Relaxed structures: WO3

In WO3, one O atom in 24 (site 3 of 3) was replaced by N, F or S. All runs used one cell of 32 atoms, in which the atoms and the lattice relaxed.

WO3 (P212121), relaxed in B3LYP+SOC:
{"group": "P2_12_12_1", "cell": {"a": 5.352, "b": 5.365, "c": 7.854}, "sites": [["O", "4a", 0.0016, 0.2478, 0.5155], ["O", "4a", 0.0082, 0.2421, 0.9845], ["O", "4a", 0.2228, 0.4996, 0.2469], ["W", "4a", 0.2266, 0.4994, 0.9675]]}

F substituting for O (site 3 of 3) in WO3 (P212121), 1 in 24, relaxed in PBEsol:
32
Lattice="-5.4087 5.4088 -0.0122 -5.325 -5.3251 0 5.3757 -0.0506 7.7117" pbc="T T T"
O -5.37 -3.953 0.012
O -5.358 -1.283 -0.004
O -2.654 -1.336 0.027
O -8.076 -1.239 0.028
W -9.511 0.192 0.004
O -2.714 1.368 -0.003
W -3.926 -0.068 0.202
O -6.697 -2.621 1.909
O 1.303 0.028 1.949
O -6.69 2.698 1.916
O -4.002 0.007 1.975
W -1.195 -2.799 3.717
W -1.465 2.797 3.71
W 1.244 0.087 3.762
O -2.648 -4.02 3.869
O -2.632 -1.353 3.882
O 0.036 -1.355 3.871
O -5.338 -1.312 3.857
O -5.341 1.338 3.876
O -0.026 1.348 3.901
O -2.691 1.353 3.855
O -2.734 4.075 3.862
W -3.902 -0.091 3.984
O -1.333 -2.661 5.775
O -4.01 0.017 5.818
F 1.365 -0.032 5.797
O -1.356 2.686 5.753
W -1.25 2.582 7.545
W -1.434 -2.56 7.565
O 0.025 1.303 7.679
O -2.696 1.362 7.695
O -0.027 4.024 7.693

S substituting for O (site 3 of 3) in WO3 (P212121), 1 in 24, relaxed in PBEsol (doubtful):
32
Lattice="-5.3975 5.5104 0 -5.2664 -5.3817 0.0096 5.3249 -0.0711 7.5765" pbc="T T T"
W -9.415 0.305 0.027
W -3.748 -0.044 0.143
O -5.291 -3.984 0.204
O -5.419 4.177 0.225
O -5.362 -1.309 0.363
O -5.295 1.46 0.358
O -1.676 -2.761 1.882
O -9.031 0.088 1.875
O -1.715 2.703 1.9
O -3.734 0.02 1.981
O 0.026 -1.408 3.416
O 0.045 1.362 3.415
O -5.319 -1.31 3.621
O -5.359 1.443 3.649
W -1.171 2.623 3.625
W -1.374 -2.502 3.652
W 1.608 -0.11 3.733
W -4.084 0.227 3.883
O -2.549 -4.108 4.046
O -2.669 -1.323 3.993
O -2.665 1.368 4.041
O -2.681 4.061 4.044
O -1.032 -2.621 5.692
O -4.322 0.008 5.718
S 0.375 -0.008 5.691
O -1.014 2.624 5.696
O 2.675 -1.46 7.378
O -2.727 -1.352 7.388
O 2.7 1.254 7.38
O -2.681 1.359 7.371
W -1.371 -2.501 7.478
W -1.148 2.639 7.509

S substituting for O (site 3 of 3) in WO3 (P212121), 1 in 24, relaxed in r2SCAN:
32
Lattice="-5.3941 5.5399 -0.005 -5.2338 -5.3818 0.018 5.3043 -0.0952 7.5447" pbc="T T T"
W -9.377 0.36 0.035
W -3.726 -0.053 0.146
O -5.201 -3.932 0.251
O -5.467 4.257 0.261
O -5.403 -1.255 0.401
O -5.233 1.547 0.387
O -1.724 -2.78 1.878
O -8.952 0.093 1.864
O -1.773 2.693 1.895
O -3.679 0.017 1.982
O -0.006 -1.401 3.366
O 0.066 1.399 3.357
W -1.386 -2.501 3.628
O -5.327 -1.28 3.571
O -5.311 1.48 3.602
W -1.158 2.631 3.587
W 1.615 -0.137 3.722
W -4.074 0.258 3.877
O -2.682 -1.359 4.015
O -2.498 -4.156 4.053
O -2.632 1.344 4.07
O -2.717 4.048 4.052
O -0.993 -2.652 5.68
O -4.363 0.016 5.698
S 0.366 0.003 5.665
O -0.981 2.665 5.677
O 2.608 -1.527 7.332
O -2.767 -1.417 7.316
O 2.734 1.18 7.336
O -2.628 1.31 7.302
W -1.382 -2.503 7.44
W -1.125 2.657 7.475

S substituting for O (site 3 of 3) in WO3 (P212121), 1 in 24, relaxed in B3LYP+SOC:
32
Lattice="-5.5022 5.5762 0.0005 -5.3379 -5.4159 0.0115 5.4113 -0.0879 7.6881" pbc="T T T"
W -9.565 0.365 0.042
O -5.358 -4.032 0.145
O -5.511 4.214 0.139
W -3.794 -0.036 0.201
O -5.448 -1.33 0.311
O -5.415 1.505 0.319
O -1.628 -2.776 1.915
O -9.291 0.095 1.888
O -1.673 2.751 1.94
O -3.9 0.014 2.028
O 0.02 -1.442 3.514
O 0.02 1.39 3.491
W -1.396 -2.506 3.677
W -1.171 2.657 3.657
O -5.402 -1.324 3.753
W 1.646 -0.124 3.768
O -5.436 1.453 3.779
O -2.58 -4.158 4.005
O -2.686 -1.34 3.989
W -4.151 0.269 3.974
O -2.73 1.388 4.035
O -2.745 4.127 4.034
O -1.142 -2.674 5.791
O -4.288 0.017 5.802
S 0.503 0.003 5.773
O -1.141 2.639 5.793
O -2.739 -1.355 7.545
W -1.399 -2.5 7.565
O 2.722 -1.451 7.579
O 2.727 1.256 7.604
O -2.758 1.392 7.55
W -1.156 2.675 7.593

S substituting for O (site 3 of 3) in WO3 (P212121), 1 in 24, relaxed in HSE06:
32
Lattice="-5.4471 5.5351 0.0009 -5.2855 -5.3771 0.0137 5.3556 -0.0881 7.5881" pbc="T T T"
W -9.473 0.363 0.03
O -5.297 -3.986 0.167
W -3.756 -0.039 0.17
O -5.467 4.196 0.176
O -5.406 -1.306 0.337
O -5.342 1.5 0.337
O -1.644 -2.766 1.892
O -9.16 0.093 1.871
O -1.69 2.713 1.914
O -3.831 0.016 1.997
O 0.013 -1.42 3.45
O 0.034 1.381 3.434
W -1.388 -2.486 3.645
W -1.156 2.636 3.618
O -5.354 -1.308 3.675
W 1.633 -0.126 3.722
O -5.381 1.454 3.707
W -4.108 0.271 3.905
O -2.551 -4.131 3.994
O -2.672 -1.329 3.96
O -2.696 1.374 4.014
O -2.72 4.085 4.008
O -1.102 -2.65 5.714
O -4.289 0.003 5.728
S 0.45 -0.005 5.701
O -1.097 2.625 5.716
O 2.684 -1.459 7.448
O -2.73 -1.356 7.432
O -2.718 1.369 7.426
W -1.388 -2.481 7.48
O 2.712 1.234 7.465
W -1.141 2.653 7.511
